TaNb3Co8Al4 (Pm-3m)

TaNb3Co8Al4 was modelled from TiCo2Al (Fm-3m) by replacing 75% of the Ti by Nb in an ordered pattern, then replacing Ti by Ta.

The geometry is from PBEsol (VASP, 450 eV cutoff) under symmetry constraints. Single-point runs followed with r2SCAN (VASP). Values from the machine-learned potential MACE-MPA-0 follow a separate relaxation.

Computing times, on virtual CPUs of a shared Intel Xeon server
Method | k-points | One run
PBEsol (VASP) | 6×6×6 | not given
r2SCAN (VASP) | 6×6×6 | not given
MACE-MPA-0 | n/a | under 1 s on 1 CPU
PBEsol+DMFT (w2dynamics) | 6×6×6 | 12 min on 8 CPUs
One run is the wall time to compute the 16-atom cell from scratch, at fixed geometry with those k-points, plus any analysis of its bands, orbitals and charges, which differs between methods. DMFT's k-points and times are for primitive cells, which can have fewer atoms, and one run covers its bands and all the iterations of its loop.

The density of states is a broadened average over interpolated bands, and can be 20% or more from the value at the Fermi level itself. Bulk TaNb3Co8Al4 was computed with parallel spins. At its relaxed geometry under PBEsol, one antiparallel start ends about 70 meV per magnetic atom higher, and no other order was tried.

Cubic, Pm-3m (No. 221), with a = 5.890 Å
Al 3c (0, 1/2, 1/2), 1a (0, 0, 0)
Nb 3d (0, 0, 1/2)
Ta 1b (1/2, 1/2, 1/2)
Co 8g (0.250, 0.250, 0.250)

Property | Method and value
Formation energy (eV/atom) | PBEsol gives −0.454, MACE-MPA-0 gives −0.423
Spin moment per atom (μB) | PBEsol gives 0.50, r2SCAN gives 0.50
Volume per atom (Å³) | PBEsol gives 12.77, MACE-MPA-0 gives 12.96
Bulk modulus (GPa) | MACE-MPA-0 gives 217
Density of states within 0.4 eV of E_F (states/eV per atom) | PBEsol gives 0.53, r2SCAN gives 0.24

It has no band gap in PBEsol, and the states at the Fermi level are mainly Co d. Dynamical mean-field theory (PBEsol+DMFT in w2dynamics; U = 7.3 eV and J = 0.88 eV on Co d; U = 3 eV and J = 0.48 eV on Nb d) describes the paramagnet at 600 K. Such results depend on U and J. The paramagnet is a metal whose quasiparticles are damped, so its mass enhancement is rough. It has a mass enhancement of 2.0 and no large unscreened d moment.

At 0 K, MACE-MPA-0 finds no imaginary vibration at the zone centre.